Relaxed structures: Y2GaScN4

In Y2GaScN4 at 3 GPa, every N atom was replaced by P or As. Each began in the structure of Y2GaScN4, and the atoms and the lattice relaxed at 3 GPa within its symmetry.

Y2GaScP4 (P3m1), at 3 GPa, relaxed in PBE (VASP):
{"group": "P3m1", "cell": {"a": 4.518, "c": 11.163}, "sites": [["Ga", "1a", 0, 0, 0.7568], ["P", "1a", 0, 0, 0.4481], ["P", "1a", 0, 0, 0.9768], ["P", "1c", "2/3", "1/3", 0.2126], ["P", "1c", "2/3", "1/3", 0.7157], ["Sc", "1a", 0, 0, 0.2181], ["Y", "1c", "2/3", "1/3", 0.4623], ["Y", "1c", "2/3", "1/3", 0.9697]]}

Y2GaScAs4 (P3m1), at 3 GPa, relaxed in PBE (VASP):
{"group": "P3m1", "cell": {"a": 4.665, "c": 11.459}, "sites": [["As", "1a", 0, 0, 0.4535], ["As", "1a", 0, 0, 0.981], ["As", "1c", "2/3", "1/3", 0.2129], ["As", "1c", "2/3", "1/3", 0.7139], ["Ga", "1a", 0, 0, 0.7534], ["Sc", "1a", 0, 0, 0.2188], ["Y", "1c", "2/3", "1/3", 0.4599], ["Y", "1c", "2/3", "1/3", 0.9668]]}
